Tetragonal Hf2IrRhMn2Ga2 from first principles

Hf2IrRhMn2Ga2 was modelled from HfRhCoGa (F-43m) by replacing 50% of the Rh by Ir in an ordered pattern, then replacing Co by Mn.

The geometry is from r2SCAN (VASP, 500 eV cutoff) under symmetry constraints. Single-point runs followed with TPSS (VASP). Values from PBEsol (GPAW) follow a separate relaxation.

Computing times, on virtual CPUs of a shared Intel Xeon server
Method | k-points | One run
r2SCAN (VASP) | 8×8×6 | not given
PBEsol (GPAW) | 8×8×6 | 5.4 min on 8 CPUs
TPSS (VASP) | 8×8×6 | not given
One run is the wall time to compute the 8-atom cell from scratch, at fixed geometry with those k-points, plus any analysis of its bands, orbitals and charges, which differs between methods.

r2SCAN tends to overstate a metal's moments. The formation energy's elemental references include antiferromagnetic fcc Mn. Optical values are for the mean permittivity over polarisations, from direct transitions, broadened by 0.1 eV or more, and lack excitons, local fields and phonons. They have a k-mesh of their own (12×12×10), which can leave them a few per cent off. Free electrons have Gaussian fillings of 0.2 eV here, and an assumed damping of 0.1 eV. In tests on known metals, the reflectance of orange or red light was typically 5 points off, but up to 30 in coloured ones such as copper and gold. In tests on known crystals, the index and extinction at 193 nm were typically 0.1 off, and at times 0.6. The density of states is a broadened average over interpolated bands, and can be 20% or more from the value at the Fermi level itself. The spins were started parallel, and another order may lie lower. A review of the runs doubts the spin moment per atom, density of states and formation energy from TPSS (VASP), as the run may have ended in a false, metastable or unconverged electronic or spin state.

The crystal is tetragonal (P-4m2). Its primitive cell in POSCAR format:
Hf2IrRhMn2Ga2
1.0
2.2352 -3.161 2.2352
2.2352 3.161 2.2352
-4.4706 0 4.4706
Mn Ga Ir Rh Hf
2 2 1 1 2
Direct
0 0.5 0.75
0.5 0 0.25
0 0 0.5018
0.5 0.5 0.9982
0 0.5 0.25
0.5 0 0.75
0 0 0.9997
0.5 0.5 0.5003

Property | r2SCAN | PBEsol | TPSS
Formation energy (eV/atom) | −0.558 | −0.480 | n/a
Spin moment per atom (μB) | 1.08 | 0.24 | 0.39
Volume per atom (Å³) | 15.79 | 14.57 | n/a
Reflectance at 589 nm (%) | 53.3 | 50.3 | n/a
Refractive index at 589 nm | 3.55 | 3.74 | n/a
Extinction coefficient at 193 nm | 2.38 | 2.21 | n/a
Density of states at E_F (states/eV per atom) | 0.82 | 1.17 | 0.79

It has no band gap in r2SCAN. The machine-learned potential SevenNet-l3i5 has no result, as it relaxes the parent to another structure.